Relaxed structures: AuGa

The amount of Pt in AuGa was varied, by putting it in place of one Au atom in cells of 32, 16 and 8 atoms. In each cell the atoms and the lattice relaxed.

AuGa (Pnma), relaxed in PBE (GPAW):
{"group": "Pnma", "cell": {"a": 6.182, "b": 3.716, "c": 6.453}, "sites": [["Au", "4c", 0.0066, 0.25, 0.8115], ["Ga", "4c", 0.1797, 0.25, 0.4231]]}

AuGa (Pnma), relaxed in LDA (VASP):
{"group": "Pnma", "cell": {"a": 5.997, "b": 3.609, "c": 6.265}, "sites": [["Au", "4c", 0.0075, 0.25, 0.8143], ["Ga", "4c", 0.1767, 0.25, 0.4232]]}

AuGa (Pnma), relaxed in rSCAN (GPAW):
{"group": "Pnma", "cell": {"a": 6.1, "b": 3.654, "c": 6.387}, "sites": [["Au", "4c", 0.0054, 0.25, 0.8112], ["Ga", "4c", 0.1787, 0.25, 0.4248]]}

Pt substituting for Au in AuGa (Pnma), 6.25% Pt, relaxed in PBE (GPAW):
32
Lattice="-6.2701 0 -6.4839 6.2578 0 -6.4718 6.264 -7.2254 0.006" pbc="T T T"
Au -0.062 -0.855 -11.716
Au 3.076 -4.529 -10.959
Ga 1.091 -2.714 -10.185
Ga 7.433 -6.322 -10.115
Ga -1.141 -0.907 -9.25
Ga 5.123 -4.512 -9.244
Au 3.167 -6.322 -8.492
Pt 9.425 -6.322 -8.501
Au 3.162 -2.742 -8.503
Au 6.275 -6.322 -7.678
Au 0.037 -2.729 -7.699
Au 6.301 -2.69 -7.693
Ga 8.289 -4.557 -7.006
Ga 2.025 -0.862 -7.012
Ga 2.013 -4.507 -6.911
Ga -4.251 -0.912 -6.917
Ga 10.467 -6.322 -6.099
Ga 4.247 -6.322 -5.983
Ga -2.001 -2.713 -6.01
Ga 4.263 -2.706 -6.004
Au 6.242 -4.515 -5.264
Au -0.022 -0.905 -5.27
Au -0.055 -4.564 -5.238
Au 3.082 -0.891 -4.481
Au 3.088 -4.498 -4.437
Au -3.176 -0.921 -4.443
Ga 7.387 -6.322 -3.698
Ga 1.097 -2.705 -3.707
Ga 5.09 -4.585 -2.731
Ga -1.174 -0.834 -2.737
Au 3.169 -2.677 -2.025
Au 6.359 -6.322 -1.185

Pt substituting for Au in AuGa (Pnma), 12.5% Pt, relaxed in PBE (GPAW):
16
Lattice="-6.1673 3.6623 -0.0129 6.1673 3.6623 0.0129 -0.0132 -3.6623 -6.4459" pbc="T T T"
Ga 4.157 0.916 -6.036
Ga -1.978 0.916 -5.948
Au -0.044 -0.954 -5.209
Au -0.044 2.786 -5.209
Au -3.137 2.761 -4.461
Au 3.03 2.732 -4.448
Ga -5.021 0.916 -3.662
Ga 1.094 0.916 -3.721
Ga -1.175 -0.83 -2.701
Ga -1.175 2.661 -2.701
Pt -3.056 0.916 -2.02
Au 3.129 0.916 -2.001
Au 0.122 0.916 -1.177
Au 0.001 4.578 -1.235
Ga -4.171 2.681 -0.532
Ga 1.997 2.812 -0.519

Pt substituting for Au in AuGa (Pnma), 25% Pt, relaxed in PBE (GPAW):
8
Lattice="0 -3.6206 0 -6.1233 0 -0.0198 -0.0204 0 -6.4505" pbc="T T T"
Ga -2.014 -2.715 -6.053
Au -0.038 -0.905 -5.197
Au -3.116 -0.905 -4.479
Ga -5.004 -2.715 -3.672
Ga -1.216 -0.905 -2.68
Pt -3.031 -2.715 -2.034
Au -6.051 -2.715 -1.206
Ga -4.105 -0.905 -0.561

Pt substituting for Au in AuGa (Pnma), 25% Pt, relaxed in LDA (VASP):
8
Lattice="0 -3.5352 0 -5.927 0 -0.0176 -0.018 0 -6.2886" pbc="T T T"
Ga -1.957 -2.651 -5.889
Au -0.043 -0.884 -5.082
Au -3.017 -0.884 -4.352
Ga -4.861 -2.651 -3.587
Ga -1.147 -0.884 -2.622
Pt -2.927 -2.651 -1.993
Au -5.858 -2.651 -1.165
Ga -3.969 -0.884 -0.535

Pt substituting for Au in AuGa (Pnma), 25% Pt, relaxed in rSCAN (GPAW):
8
Lattice="0 -3.5663 0 -6.0292 0 -0.0182 -0.0186 0 -6.4036" pbc="T T T"
Ga -1.983 -2.675 -6.015
Au -0.03 -0.892 -5.153
Au -3.062 -0.892 -4.453
Ga -4.928 -2.675 -3.633
Ga -1.193 -0.892 -2.674
Pt -2.987 -2.675 -2.013
Au -5.967 -2.675 -1.2
Ga -4.042 -0.892 -0.547
